Relaxed structures: C20H17N3O3

Hydrostatic pressure was applied to C20H17N3O3. The atoms and the lattice relaxed at each pressure.

C20H17N3O3 (P1), relaxed in rVV10 (our DFT code):
43
Lattice="5.4569 0.1078 -0.0266 1.0455 8.8046 0.2212 1.694 3.0374 8.6185" pbc="T T T"
C 5.078 2.095 0.16
C 5.287 8.591 0.373
H 5.02 3.126 0.509
C 4.194 1.114 0.62
O 3.755 5.259 0.668
H 4.116 6.846 0.955
N 4.337 7.878 1.091
H 2.582 3.11 1.357
N 3.204 1.152 1.608
H 1.728 6.965 1.653
C 3.749 8.699 1.985
C 2.673 2.393 2.189
H 1.661 2.179 2.557
C 1.792 7.341 2.671
C 2.798 8.265 3.006
C 3.527 2.993 3.284
H 5.555 6.319 3.348
H 4.965 1.383 3.435
H 2.26 4.734 3.389
C 6.341 7.024 3.615
C 4.662 2.364 3.803
C 3.145 4.244 3.79
C 2.928 8.7 4.342
H 3.748 9.356 4.637
C 5.413 2.986 4.808
C 3.889 4.862 4.796
C 6.451 7.48 4.934
H 6.295 2.489 5.206
H 3.576 5.832 5.185
C 5.031 4.233 5.308
C 2.033 8.243 5.309
H 5.735 7.157 5.69
H 5.616 4.71 6.094
H 2.152 8.558 6.343
H 3.139 2.971 6.75
O 4.977 9.203 7.32
C 2.351 3.264 7.442
H 3.005 5.328 7.52
O 4.376 7.124 7.752
H 2.555 10.072 7.765
C 2.28 4.604 7.887
N 4.924 8.209 8.096
C 7.946 11.213 8.072

C20H17N3O3 (P1), at 0.5 GPa, relaxed in r2SCAN+D3(BJ) (VASP):
43
Lattice="5.3201 0.1456 -0.0496 1.081 8.7302 0.2989 1.6342 3.1049 8.4918" pbc="T T T"
C 4.975 2.126 0.135
C 5.216 8.562 0.411
H 4.923 3.148 0.492
C 4.092 1.151 0.583
O 3.724 5.268 0.713
H 4.068 6.822 0.997
N 4.277 7.849 1.127
H 2.47 3.117 1.32
N 3.112 1.18 1.57
H 1.712 6.92 1.707
C 3.701 8.66 2.023
C 2.574 2.405 2.146
H 1.572 2.183 2.518
C 1.772 7.301 2.717
C 2.766 8.227 3.045
C 3.424 3.01 3.224
H 2.155 4.73 3.325
H 4.855 1.413 3.368
H 5.405 6.33 3.368
C 6.187 7.032 3.631
C 4.557 2.39 3.733
C 3.042 4.254 3.721
C 2.899 8.667 4.37
C 5.312 3.018 4.719
C 3.788 4.879 4.708
H 3.713 9.325 4.655
C 6.297 7.491 4.94
H 6.198 2.533 5.106
H 3.478 5.847 5.088
C 4.933 4.261 5.209
C 2.012 8.212 5.333
H 5.585 7.174 5.693
H 5.523 4.743 5.98
H 2.132 8.525 6.36
H 3.103 3.042 6.633
O 4.937 9.269 7.249
C 2.318 3.335 7.318
H 2.978 5.383 7.407
O 4.23 7.25 7.708
H 2.553 10.082 7.709
C 2.251 4.666 7.764
N 4.833 8.299 8.032
C 7.812 11.254 7.992

C20H17N3O3 (P1), at 0.5 GPa, relaxed in HSE06+D3(BJ) (our DFT code):
43
Lattice="5.3985 0.1058 -0.0277 1.0321 8.7421 0.2344 1.6729 3.0298 8.5711" pbc="T T T"
C 5.017 2.088 0.163
C 5.227 8.54 0.39
H 4.96 3.11 0.514
C 4.145 1.112 0.62
O 3.718 5.257 0.67
H 4.073 6.811 0.966
N 4.29 7.832 1.104
H 2.534 3.075 1.363
N 3.167 1.14 1.6
H 1.7 6.924 1.661
C 3.711 8.639 1.987
C 2.638 2.359 2.182
H 1.638 2.141 2.554
C 1.769 7.294 2.673
C 2.767 8.207 3.003
C 3.486 2.957 3.263
H 5.488 6.28 3.345
H 4.913 1.362 3.412
H 2.227 4.681 3.365
C 6.271 6.978 3.608
C 4.611 2.336 3.777
C 3.107 4.197 3.762
C 2.904 8.636 4.325
H 3.718 9.289 4.612
C 5.356 2.955 4.769
C 3.844 4.812 4.755
C 6.386 7.429 4.914
H 3.533 5.776 5.137
H 6.234 2.465 5.163
C 4.978 4.191 5.262
C 2.02 8.183 5.285
H 5.678 7.11 5.667
H 5.562 4.665 6.039
H 2.141 8.495 6.311
H 3.095 2.988 6.711
O 4.95 9.155 7.314
C 2.315 3.274 7.402
H 2.961 5.322 7.483
H 2.52 10.034 7.736
C 2.243 4.601 7.846
O 4.298 7.155 7.772
C 7.854 11.164 8.042
N 4.871 8.199 8.087

C20H17N3O3 (P1), at 1 GPa, relaxed in rVV10 (our DFT code):
43
Lattice="5.2995 0.1681 -0.0548 1.1131 8.7514 0.3489 1.6309 3.1683 8.4679" pbc="T T T"
C 4.965 2.163 0.105
C 5.243 8.607 0.442
H 4.912 3.192 0.462
C 4.077 1.184 0.558
O 3.762 5.265 0.751
H 4.108 6.851 1.041
N 4.306 7.887 1.166
H 2.434 3.155 1.3
N 3.094 1.212 1.551
H 1.73 6.95 1.756
C 2.543 2.441 2.131
C 3.723 8.703 2.066
H 1.537 2.213 2.507
C 1.791 7.338 2.77
C 2.791 8.268 3.1
C 3.399 3.049 3.213
H 2.125 4.777 3.313
H 4.838 1.447 3.363
H 5.397 6.384 3.421
C 4.541 2.431 3.724
C 3.019 4.302 3.708
C 6.182 7.089 3.685
C 2.929 8.711 4.431
C 5.303 3.072 4.705
C 3.773 4.94 4.691
H 3.748 9.369 4.721
C 6.295 7.55 4.999
H 6.195 2.586 5.091
H 3.462 5.913 5.072
C 4.926 4.324 5.191
C 2.037 8.251 5.399
H 5.579 7.229 5.755
H 5.526 4.816 5.956
H 2.161 8.565 6.431
H 3.134 3.098 6.594
C 2.342 3.395 7.277
O 4.955 9.354 7.25
H 2.997 5.457 7.36
C 2.267 4.736 7.718
O 4.176 7.348 7.727
H 2.61 10.152 7.723
N 4.832 8.381 8.044
C 2.544 11.185 8.054

C20H17N3O3 (P1), at 1 GPa, relaxed in r2SCAN+D3(BJ) (VASP):
43
Lattice="5.2502 0.1749 -0.0624 1.1149 8.7109 0.3582 1.6071 3.1679 8.4224" pbc="T T T"
C 4.923 2.158 0.106
C 5.203 8.574 0.443
H 4.873 3.179 0.467
C 4.04 1.183 0.554
O 3.741 5.275 0.753
H 4.075 6.827 1.039
N 4.272 7.857 1.163
H 2.403 3.136 1.295
N 3.064 1.207 1.544
H 1.717 6.916 1.757
C 2.516 2.425 2.121
C 3.696 8.666 2.061
H 1.518 2.194 2.498
C 1.775 7.305 2.764
C 2.768 8.232 3.087
C 3.365 3.036 3.193
H 4.796 1.442 3.34
H 2.092 4.75 3.286
H 5.339 6.369 3.406
C 4.501 2.421 3.7
C 2.982 4.282 3.682
C 6.12 7.071 3.667
C 2.903 8.677 4.41
C 5.262 3.06 4.673
C 3.734 4.917 4.656
H 3.716 9.337 4.691
H 3.425 5.887 5.029
C 6.232 7.535 4.973
H 6.152 2.581 5.055
C 4.884 4.306 5.153
C 2.018 8.225 5.376
H 5.519 7.22 5.726
H 5.482 4.797 5.913
H 2.139 8.541 6.401
H 3.102 3.106 6.557
C 2.315 3.4 7.239
O 4.936 9.346 7.22
H 2.972 5.449 7.328
C 2.244 4.731 7.683
O 4.14 7.367 7.707
H 2.587 10.127 7.689
N 4.8 8.387 8.012
C 2.524 11.154 8.021

C20H17N3O3 (P1), at 1.5 GPa, relaxed in r2SCAN+D3(BJ) (VASP):
43
Lattice="5.197 0.1893 -0.0726 1.1279 8.6773 0.3863 1.5815 3.1908 8.3688" pbc="T T T"
C 4.886 2.173 0.086
H 4.837 3.193 0.448
C 4.001 1.198 0.532
C 5.178 8.555 0.45
O 3.744 5.257 0.763
H 4.063 6.806 1.058
N 4.251 7.838 1.175
H 2.357 3.146 1.272
N 3.025 1.222 1.522
H 1.71 6.891 1.774
C 2.472 2.436 2.098
C 3.676 8.646 2.072
H 1.475 2.201 2.474
C 1.764 7.284 2.78
C 2.754 8.212 3.102
C 3.318 3.045 3.169
H 4.748 1.453 3.314
H 2.042 4.754 3.262
H 5.274 6.364 3.409
C 4.455 2.432 3.673
C 2.935 4.291 3.656
C 6.054 7.066 3.671
C 2.889 8.66 4.423
C 5.22 3.075 4.64
C 3.69 4.93 4.624
H 3.701 9.321 4.704
H 6.113 2.598 5.018
H 3.382 5.901 4.997
C 6.165 7.532 4.976
C 4.843 4.322 5.118
C 2.003 8.207 5.389
H 5.451 7.217 5.729
H 5.443 4.815 5.872
H 2.124 8.523 6.414
H 3.097 3.123 6.504
C 2.308 3.419 7.181
O 4.908 9.359 7.182
H 2.966 5.467 7.269
C 2.236 4.751 7.622
O 4.093 7.39 7.672
H 2.592 10.113 7.662
N 4.768 8.401 7.974
C 2.529 11.141 7.99

C20H17N3O3 (P1), at 1.5 GPa, relaxed in SCAN+rVV10 (VASP):
43
Lattice="5.1766 0.1956 -0.0743 1.1351 8.6544 0.4205 1.5752 3.2179 8.3605" pbc="T T T"
C 4.875 2.173 0.083
H 4.832 3.194 0.445
C 3.989 1.203 0.528
C 5.168 8.541 0.484
O 3.74 5.248 0.791
H 4.054 6.793 1.087
N 4.241 7.826 1.206
H 2.348 3.153 1.263
N 3.017 1.23 1.52
H 1.718 6.879 1.813
C 2.46 2.444 2.091
C 3.674 8.636 2.102
H 1.462 2.206 2.463
C 1.77 7.276 2.817
C 2.757 8.206 3.134
C 3.301 3.053 3.164
H 4.734 1.465 3.306
H 2.02 4.755 3.254
H 5.26 6.368 3.446
C 4.438 2.443 3.666
C 2.914 4.295 3.65
C 6.04 7.071 3.706
C 2.893 8.658 4.452
C 5.198 3.086 4.634
C 3.665 4.934 4.619
H 3.705 9.32 4.732
H 6.094 2.613 5.011
H 3.356 5.905 4.989
C 6.149 7.542 5.007
C 4.818 4.33 5.111
C 2.008 8.21 5.418
H 5.434 7.23 5.759
H 5.417 4.827 5.864
H 2.128 8.531 6.441
H 3.093 3.138 6.5
C 2.305 3.438 7.177
O 4.908 9.379 7.201
H 2.97 5.481 7.261
C 2.238 4.768 7.616
O 4.078 7.415 7.688
H 2.588 10.114 7.693
N 4.759 8.423 7.992
C 2.53 11.142 8.02
